Relaxed structures: Ir3PtGa4

In Ir3PtGa4, one Ga atom in 16 (14-fold site) was replaced by Zn, Ge or Hg. All runs used one cell of 32 atoms, in which the atoms and the lattice relaxed.

Zn substituting for Ga (14-fold site) in Ir3PtGa4 (P4/mmm), 1 in 16, relaxed in r2SCAN:
{"group": "I4mm", "cell": {"a": 5.824, "c": 26.6}, "sites": [["Ga", "2a", 0, 0, 0.067], ["Ga", "2a", 0, 0, 0.1901], ["Ga", "2a", 0, 0, 0.4319], ["Ga", "2a", 0, 0, 0.5671], ["Ga", "2a", 0, 0, 0.6895], ["Ga", "2a", 0, 0, 0.8109], ["Ga", "2a", 0, 0, 0.9326], ["Ga", "4b", 0, 0.5, 0.067], ["Ga", "4b", 0, 0.5, 0.1894], ["Ga", "4b", 0, 0.5, 0.3109], ["Ga", "4b", 0, 0.5, 0.4328], ["Ir", "8c", 0.2489, 0.2489, 0.8726], ["Ir", "8c", 0.249, 0.249, 0.7496], ["Ir", "8c", 0.2498, 0.2498, 0.128], ["Pt", "8c", 0.2498, 0.2498, 0.4997], ["Zn", "2a", 0, 0, 0.311]]}

Zn substituting for Ga (14-fold site) in Ir3PtGa4 (P4/mmm), 1 in 16, relaxed in PBEsol:
{"group": "I4mm", "cell": {"a": 5.814, "c": 26.477}, "sites": [["Ga", "2a", 0, 0, 0.0667], ["Ga", "2a", 0, 0, 0.19], ["Ga", "2a", 0, 0, 0.4323], ["Ga", "2a", 0, 0, 0.5668], ["Ga", "2a", 0, 0, 0.6895], ["Ga", "2a", 0, 0, 0.811], ["Ga", "2a", 0, 0, 0.9329], ["Ga", "4b", 0, 0.5, 0.0667], ["Ga", "4b", 0, 0.5, 0.1893], ["Ga", "4b", 0, 0.5, 0.311], ["Ga", "4b", 0, 0.5, 0.4331], ["Ir", "8c", 0.2492, 0.2492, 0.8727], ["Ir", "8c", 0.2492, 0.2492, 0.7497], ["Ir", "8c", 0.2498, 0.2498, 0.1279], ["Pt", "8c", 0.2498, 0.2498, 0.4997], ["Zn", "2a", 0, 0, 0.3111]]}

Ge substituting for Ga (14-fold site) in Ir3PtGa4 (P4/mmm), 1 in 16, relaxed in r2SCAN:
{"group": "I4mm", "cell": {"a": 5.798, "c": 26.966}, "sites": [["Ga", "2a", 0, 0, 0.0671], ["Ga", "2a", 0, 0, 0.1882], ["Ga", "2a", 0, 0, 0.4339], ["Ga", "2a", 0, 0, 0.567], ["Ga", "2a", 0, 0, 0.689], ["Ga", "2a", 0, 0, 0.8109], ["Ga", "2a", 0, 0, 0.933], ["Ga", "4b", 0, 0.5, 0.0671], ["Ga", "4b", 0, 0.5, 0.1889], ["Ga", "4b", 0, 0.5, 0.3109], ["Ga", "4b", 0, 0.5, 0.4332], ["Ge", "2a", 0, 0, 0.3107], ["Ir", "8c", 0.2489, 0.2489, 0.2504], ["Ir", "8c", 0.249, 0.249, 0.3722], ["Ir", "8c", 0.2497, 0.2497, 0.6273], ["Pt", "8c", 0.2497, 0.2497, 0.0002]]}

Ge substituting for Ga (14-fold site) in Ir3PtGa4 (P4/mmm), 1 in 16, relaxed in PBEsol:
{"group": "I4mm", "cell": {"a": 5.792, "c": 26.809}, "sites": [["Ga", "2a", 0, 0, 0.0668], ["Ga", "2a", 0, 0, 0.1883], ["Ga", "2a", 0, 0, 0.434], ["Ga", "2a", 0, 0, 0.5666], ["Ga", "2a", 0, 0, 0.6889], ["Ga", "2a", 0, 0, 0.8109], ["Ga", "2a", 0, 0, 0.9334], ["Ga", "4b", 0, 0.5, 0.0668], ["Ga", "4b", 0, 0.5, 0.1888], ["Ga", "4b", 0, 0.5, 0.311], ["Ga", "4b", 0, 0.5, 0.4335], ["Ge", "2a", 0, 0, 0.3108], ["Ir", "8c", 0.2492, 0.2492, 0.2503], ["Ir", "8c", 0.2492, 0.2492, 0.3724], ["Ir", "8c", 0.2497, 0.2497, 0.6272], ["Pt", "8c", 0.2498, 0.2498, 0.0002]]}

Hg substituting for Ga (14-fold site) in Ir3PtGa4 (P4/mmm), 1 in 16, relaxed in r2SCAN:
{"group": "I4mm", "cell": {"a": 5.827, "c": 27.048}, "sites": [["Ga", "2a", 0, 0, 0.0666], ["Ga", "2a", 0, 0, 0.1886], ["Ga", "2a", 0, 0, 0.4332], ["Ga", "2a", 0, 0, 0.5671], ["Ga", "2a", 0, 0, 0.6865], ["Ga", "2a", 0, 0, 0.8109], ["Ga", "2a", 0, 0, 0.9359], ["Ga", "4b", 0, 0.5, 0.0669], ["Ga", "4b", 0, 0.5, 0.1873], ["Ga", "4b", 0, 0.5, 0.3108], ["Ga", "4b", 0, 0.5, 0.4348], ["Hg", "2a", 0, 0, 0.3113], ["Ir", "8c", 0.2446, 0.2446, 0.877], ["Ir", "8c", 0.2448, 0.2448, 0.7456], ["Ir", "8c", 0.2492, 0.2492, 0.1264], ["Pt", "8c", 0.2492, 0.2492, 0.501]]}

Hg substituting for Ga (14-fold site) in Ir3PtGa4 (P4/mmm), 1 in 16, relaxed in PBEsol:
{"group": "I4mm", "cell": {"a": 5.816, "c": 26.91}, "sites": [["Ga", "2a", 0, 0, 0.0663], ["Ga", "2a", 0, 0, 0.1885], ["Ga", "2a", 0, 0, 0.4336], ["Ga", "2a", 0, 0, 0.5668], ["Ga", "2a", 0, 0, 0.6865], ["Ga", "2a", 0, 0, 0.8109], ["Ga", "2a", 0, 0, 0.9361], ["Ga", "4b", 0, 0.5, 0.0666], ["Ga", "4b", 0, 0.5, 0.1873], ["Ga", "4b", 0, 0.5, 0.3109], ["Ga", "4b", 0, 0.5, 0.435], ["Hg", "2a", 0, 0, 0.3114], ["Ir", "8c", 0.2448, 0.2448, 0.8769], ["Ir", "8c", 0.2451, 0.2451, 0.7459], ["Ir", "8c", 0.2492, 0.2492, 0.1264], ["Pt", "8c", 0.2492, 0.2492, 0.5009]]}
